Relaxed structures: MoSTe

In MoSTe, one S atom in 12 (site 1 of 3) was replaced by P, Se or I. All runs used one cell of 36 atoms, in which the atoms and the lattice relaxed.

MoSTe (P3m1), relaxed in r2SCAN+D3(BJ):
{"group": "P3m1", "cell": {"a": 3.344, "c": 19.921}, "sites": [["Mo", "1a", 0, 0, 0.9896], ["Mo", "1b", "1/3", "2/3", 0.3236], ["Mo", "1c", "2/3", "1/3", 0.6933], ["S", "1b", "1/3", "2/3", 0.7669], ["S", "1c", "2/3", "1/3", 0.0651], ["S", "1c", "2/3", "1/3", 0.9141], ["Te", "1a", 0, 0, 0.2297], ["Te", "1a", 0, 0, 0.4174], ["Te", "1b", "1/3", "2/3", 0.5984]]}

MoSTe (P3m1), relaxed in rVV10:
{"group": "P3m1", "cell": {"a": 3.402, "c": 20.013}, "sites": [["Mo", "1a", 0, 0, 0.323], ["Mo", "1b", "1/3", "2/3", 0.6944], ["Mo", "1c", "2/3", "1/3", 0.9893], ["S", "1a", 0, 0, 0.7685], ["S", "1b", "1/3", "2/3", 0.0653], ["S", "1b", "1/3", "2/3", 0.9133], ["Te", "1a", 0, 0, 0.5983], ["Te", "1c", "2/3", "1/3", 0.2279], ["Te", "1c", "2/3", "1/3", 0.4179]]}

MoSTe (P3m1), relaxed in r2SCAN+D3(BJ)-ATM+SOC:
{"group": "P3m1", "cell": {"a": 3.35, "c": 20.127}, "sites": [["Mo", "1a", 0, 0, 0.0105], ["Mo", "1b", "1/3", "2/3", 0.6764], ["Mo", "1c", "2/3", "1/3", 0.3067], ["S", "1b", "1/3", "2/3", 0.2339], ["S", "1c", "2/3", "1/3", 0.0851], ["S", "1c", "2/3", "1/3", 0.9359], ["Te", "1a", 0, 0, 0.5835], ["Te", "1a", 0, 0, 0.7693], ["Te", "1b", "1/3", "2/3", 0.4007]]}

MoSTe (P3m1), relaxed in HSE06+D3(BJ):
{"group": "P3m1", "cell": {"a": 3.275, "c": 19.02}, "sites": [["Mo", "1a", 0, 0, 0.325], ["Mo", "1b", "1/3", "2/3", 0.9901], ["Mo", "1c", "2/3", "1/3", 0.6916], ["S", "1a", 0, 0, 0.7686], ["S", "1c", "2/3", "1/3", 0.0689], ["S", "1c", "2/3", "1/3", 0.9114], ["Te", "1a", 0, 0, 0.5925], ["Te", "1b", "1/3", "2/3", 0.2271], ["Te", "1b", "1/3", "2/3", 0.4229]]}

P substituting for S (site 1 of 3) in MoSTe (P3m1), 1 in 12, relaxed in r2SCAN+D3(BJ):
{"group": "P3m1", "cell": {"a": 6.711, "c": 19.635}, "sites": [["Mo", "1a", 0, 0, 0.3058], ["Mo", "1b", "1/3", "2/3", 0.6803], ["Mo", "1c", "2/3", "1/3", 0.0064], ["Mo", "3d", 0, 0.5, 0.3058], ["Mo", "3d", 0.1667, 0.3335, 0.0075], ["Mo", "3d", 0.333, 0.1665, 0.6804], ["P", "1a", 0, 0, 0.9313], ["S", "1a", 0, 0, 0.0833], ["S", "1b", "1/3", "2/3", 0.2314], ["S", "3d", 0.0012, 0.5006, 0.9316], ["S", "3d", 0.3333, 0.1666, 0.2316], ["S", "3d", 0.5018, 0.0036, 0.0832], ["Te", "1b", "1/3", "2/3", 0.4019], ["Te", "1c", "2/3", "1/3", 0.5855], ["Te", "1c", "2/3", "1/3", 0.775], ["Te", "3d", 0.1665, 0.3331, 0.7751], ["Te", "3d", 0.1666, 0.3333, 0.5853], ["Te", "3d", 0.3334, 0.1667, 0.4019]]}

P substituting for S (site 1 of 3) in MoSTe (P3m1), 1 in 12, relaxed in rVV10:
{"group": "P3m1", "cell": {"a": 6.825, "c": 19.805}, "sites": [["Mo", "1a", 0, 0, 0.305], ["Mo", "1b", "1/3", "2/3", 0.6801], ["Mo", "1c", "2/3", "1/3", 0.0071], ["Mo", "3d", 0, 0.5, 0.305], ["Mo", "3d", 0.1667, 0.3335, 0.0082], ["Mo", "3d", 0.3331, 0.1665, 0.6802], ["P", "1a", 0, 0, 0.9319], ["S", "1a", 0, 0, 0.0845], ["S", "1b", "1/3", "2/3", 0.2304], ["S", "3d", 0.0012, 0.5006, 0.9319], ["S", "3d", 0.3333, 0.1666, 0.2305], ["S", "3d", 0.5018, 0.0036, 0.0843], ["Te", "1b", "1/3", "2/3", 0.402], ["Te", "1c", "2/3", "1/3", 0.5844], ["Te", "1c", "2/3", "1/3", 0.7757], ["Te", "3d", 0.1665, 0.3331, 0.7758], ["Te", "3d", 0.1666, 0.3333, 0.5843], ["Te", "3d", 0.3334, 0.1667, 0.402]]}

P substituting for S (site 1 of 3) in MoSTe (P3m1), 1 in 12, relaxed in r2SCAN+D3(BJ)-ATM+SOC:
{"group": "P3m1", "cell": {"a": 6.722, "c": 19.824}, "sites": [["Mo", "1a", 0, 0, 0.3058], ["Mo", "1b", "1/3", "2/3", 0.6805], ["Mo", "1c", "2/3", "1/3", 0.0063], ["Mo", "3d", 0, 0.5, 0.3058], ["Mo", "3d", 0.1667, 0.3334, 0.0074], ["Mo", "3d", 0.333, 0.1665, 0.6806], ["P", "1a", 0, 0, 0.9319], ["S", "1a", 0, 0, 0.0825], ["S", "1b", "1/3", "2/3", 0.2322], ["S", "3d", 0.0012, 0.5006, 0.9321], ["S", "3d", 0.3333, 0.1667, 0.2323], ["S", "3d", 0.5018, 0.0037, 0.0823], ["Te", "1b", "1/3", "2/3", 0.401], ["Te", "1c", "2/3", "1/3", 0.5865], ["Te", "1c", "2/3", "1/3", 0.7743], ["Te", "3d", 0.1666, 0.3331, 0.7745], ["Te", "3d", 0.1666, 0.3333, 0.5864], ["Te", "3d", 0.3334, 0.1667, 0.401]]}

P substituting for S (site 1 of 3) in MoSTe (P3m1), 1 in 12, relaxed in HSE06+D3(BJ):
{"group": "P3m1", "cell": {"a": 6.57, "c": 18.717}, "sites": [["Mo", "1a", 0, 0, 0.3075], ["Mo", "1b", "1/3", "2/3", 0.6796], ["Mo", "1c", "2/3", "1/3", 0.0056], ["Mo", "3d", 0.1669, 0.3339, 0.0064], ["Mo", "3d", 0.3327, 0.1663, 0.6797], ["Mo", "3d", 0.5, 0, 0.3074], ["P", "1a", 0, 0, 0.9258], ["S", "1a", 0, 0, 0.0857], ["S", "1b", "1/3", "2/3", 0.2294], ["S", "3d", 0.0018, 0.5009, 0.9273], ["S", "3d", 0.3331, 0.1666, 0.2295], ["S", "3d", 0.5017, 0.0034, 0.086], ["Te", "1b", "1/3", "2/3", 0.4078], ["Te", "1c", "2/3", "1/3", 0.5803], ["Te", "1c", "2/3", "1/3", 0.7781], ["Te", "3d", 0.1663, 0.3327, 0.7785], ["Te", "3d", 0.1667, 0.3333, 0.5801], ["Te", "3d", 0.3335, 0.1667, 0.4079]]}

Se substituting for S (site 1 of 3) in MoSTe (P3m1), 1 in 12, relaxed in r2SCAN+D3(BJ):
{"group": "P3m1", "cell": {"a": 6.7, "c": 19.989}, "sites": [["Mo", "1a", 0, 0, 0.3069], ["Mo", "1b", "1/3", "2/3", 0.6752], ["Mo", "1c", "2/3", "1/3", 0.0119], ["Mo", "3d", 0.1687, 0.3373, 0.012], ["Mo", "3d", 0.3335, 0.1668, 0.6755], ["Mo", "3d", 0.5, 0, 0.3069], ["S", "1a", 0, 0, 0.0855], ["S", "1b", "1/3", "2/3", 0.2337], ["S", "3d", 0.0003, 0.5001, 0.9369], ["S", "3d", 0.3332, 0.1666, 0.2337], ["S", "3d", 0.5003, 0.0005, 0.0873], ["Se", "1a", 0, 0, 0.9295], ["Te", "1b", "1/3", "2/3", 0.4013], ["Te", "1c", "2/3", "1/3", 0.5821], ["Te", "1c", "2/3", "1/3", 0.7691], ["Te", "3d", 0.1665, 0.3331, 0.582], ["Te", "3d", 0.167, 0.3341, 0.7687], ["Te", "3d", 0.3334, 0.1667, 0.4014]]}

Se substituting for S (site 1 of 3) in MoSTe (P3m1), 1 in 12, relaxed in rVV10:
{"group": "P3m1", "cell": {"a": 6.815, "c": 20.098}, "sites": [["Mo", "1a", 0, 0, 0.306], ["Mo", "1b", "1/3", "2/3", 0.6757], ["Mo", "1c", "2/3", "1/3", 0.0121], ["Mo", "3d", 0.1689, 0.3377, 0.0123], ["Mo", "3d", 0.3336, 0.1668, 0.676], ["Mo", "3d", 0.5, 0, 0.3059], ["S", "1a", 0, 0, 0.0861], ["S", "1b", "1/3", "2/3", 0.2322], ["S", "3d", 0.0003, 0.5001, 0.9365], ["S", "3d", 0.3332, 0.1666, 0.2322], ["S", "3d", 0.5003, 0.0006, 0.0881], ["Se", "1a", 0, 0, 0.9287], ["Te", "1b", "1/3", "2/3", 0.4016], ["Te", "1c", "2/3", "1/3", 0.5815], ["Te", "1c", "2/3", "1/3", 0.7708], ["Te", "3d", 0.1665, 0.333, 0.5814], ["Te", "3d", 0.1671, 0.3342, 0.7703], ["Te", "3d", 0.3334, 0.1667, 0.4016]]}

Se substituting for S (site 1 of 3) in MoSTe (P3m1), 1 in 12, relaxed in r2SCAN+D3(BJ)-ATM+SOC:
{"group": "P3m1", "cell": {"a": 6.712, "c": 20.197}, "sites": [["Mo", "1a", 0, 0, 0.3071], ["Mo", "1b", "1/3", "2/3", 0.6751], ["Mo", "1c", "2/3", "1/3", 0.0119], ["Mo", "3d", 0.1687, 0.3373, 0.012], ["Mo", "3d", 0.3335, 0.1667, 0.6753], ["Mo", "3d", 0.5, 0, 0.307], ["S", "1a", 0, 0, 0.0847], ["S", "1b", "1/3", "2/3", 0.2346], ["S", "3d", 0.0003, 0.5001, 0.9377], ["S", "3d", 0.3332, 0.1666, 0.2346], ["S", "3d", 0.5002, 0.0005, 0.0866], ["Se", "1a", 0, 0, 0.9303], ["Te", "1b", "1/3", "2/3", 0.4005], ["Te", "1c", "2/3", "1/3", 0.5829], ["Te", "1c", "2/3", "1/3", 0.768], ["Te", "3d", 0.1666, 0.3331, 0.5829], ["Te", "3d", 0.167, 0.334, 0.7677], ["Te", "3d", 0.3334, 0.1667, 0.4005]]}

Se substituting for S (site 1 of 3) in MoSTe (P3m1), 1 in 12, relaxed in HSE06+D3(BJ):
{"group": "P3m1", "cell": {"a": 6.561, "c": 19.08}, "sites": [["Mo", "1a", 0, 0, 0.3087], ["Mo", "1b", "1/3", "2/3", 0.6738], ["Mo", "1c", "2/3", "1/3", 0.0111], ["Mo", "3d", 0.1685, 0.337, 0.0113], ["Mo", "3d", 0.3335, 0.1668, 0.6743], ["Mo", "3d", 0.5, 0, 0.3087], ["S", "1a", 0, 0, 0.0883], ["S", "1b", "1/3", "2/3", 0.2319], ["S", "3d", 0.0004, 0.5002, 0.9327], ["S", "3d", 0.3332, 0.1666, 0.2319], ["S", "3d", 0.5003, 0.0006, 0.09], ["Se", "1a", 0, 0, 0.9252], ["Te", "1b", "1/3", "2/3", 0.4073], ["Te", "1c", "2/3", "1/3", 0.5767], ["Te", "1c", "2/3", "1/3", 0.7721], ["Te", "3d", 0.1665, 0.3329, 0.5766], ["Te", "3d", 0.1673, 0.3346, 0.7715], ["Te", "3d", 0.3334, 0.1667, 0.4073]]}

I substituting for S (site 1 of 3) in MoSTe (P3m1), 1 in 12, relaxed in r2SCAN+D3(BJ):
{"group": "P3m1", "cell": {"a": 6.741, "c": 20.183}, "sites": [["I", "1a", 0, 0, 0.9216], ["Mo", "1a", 0, 0, 0.3075], ["Mo", "1b", "1/3", "2/3", 0.6711], ["Mo", "1c", "2/3", "1/3", 0.0168], ["Mo", "3d", 0.1736, 0.3472, 0.0167], ["Mo", "3d", 0.3339, 0.167, 0.6717], ["Mo", "3d", 0.5001, 0.0002, 0.3075], ["S", "1a", 0, 0, 0.0856], ["S", "1b", "1/3", "2/3", 0.2352], ["S", "3d", 0.0003, 0.5001, 0.9431], ["S", "3d", 0.0007, 0.5003, 0.0913], ["S", "3d", 0.3332, 0.1666, 0.2352], ["Te", "1b", "1/3", "2/3", 0.4005], ["Te", "1c", "2/3", "1/3", 0.5795], ["Te", "1c", "2/3", "1/3", 0.7644], ["Te", "3d", 0.1664, 0.3328, 0.5794], ["Te", "3d", 0.1676, 0.3351, 0.7633], ["Te", "3d", 0.3334, 0.1667, 0.4006]]}

I substituting for S (site 1 of 3) in MoSTe (P3m1), 1 in 12, relaxed in rVV10:
{"group": "P3m1", "cell": {"a": 6.852, "c": 20.296}, "sites": [["I", "1a", 0, 0, 0.9204], ["Mo", "1a", 0, 0, 0.3066], ["Mo", "1b", "1/3", "2/3", 0.6714], ["Mo", "1c", "2/3", "1/3", 0.0169], ["Mo", "3d", 0.1739, 0.3477, 0.017], ["Mo", "3d", 0.3342, 0.1671, 0.6722], ["Mo", "3d", 0.5001, 0.0002, 0.3066], ["S", "1a", 0, 0, 0.0862], ["S", "1b", "1/3", "2/3", 0.2339], ["S", "3d", 0.0005, 0.5003, 0.0922], ["S", "3d", 0.0005, 0.5003, 0.9426], ["S", "3d", 0.3332, 0.1666, 0.2338], ["Te", "1b", "1/3", "2/3", 0.4009], ["Te", "1c", "2/3", "1/3", 0.5788], ["Te", "1c", "2/3", "1/3", 0.7662], ["Te", "3d", 0.1663, 0.3327, 0.5787], ["Te", "3d", 0.1678, 0.3355, 0.7648], ["Te", "3d", 0.3334, 0.1667, 0.4009]]}

I substituting for S (site 1 of 3) in MoSTe (P3m1), 1 in 12, relaxed in r2SCAN+D3(BJ)-ATM+SOC:
{"group": "P3m1", "cell": {"a": 6.752, "c": 20.405}, "sites": [["I", "1a", 0, 0, 0.9223], ["Mo", "1a", 0, 0, 0.3076], ["Mo", "1b", "1/3", "2/3", 0.6708], ["Mo", "1c", "2/3", "1/3", 0.0171], ["Mo", "3d", 0.1735, 0.3471, 0.0169], ["Mo", "3d", 0.3339, 0.1669, 0.6713], ["Mo", "3d", 0.5001, 0.0001, 0.3076], ["S", "1a", 0, 0, 0.0849], ["S", "1b", "1/3", "2/3", 0.2362], ["S", "3d", 0.0002, 0.5001, 0.9442], ["S", "3d", 0.0009, 0.5004, 0.0907], ["S", "3d", 0.3332, 0.1666, 0.2362], ["Te", "1b", "1/3", "2/3", 0.3997], ["Te", "1c", "2/3", "1/3", 0.5801], ["Te", "1c", "2/3", "1/3", 0.763], ["Te", "3d", 0.1664, 0.3329, 0.5801], ["Te", "3d", 0.1674, 0.3348, 0.762], ["Te", "3d", 0.3334, 0.1667, 0.3997]]}
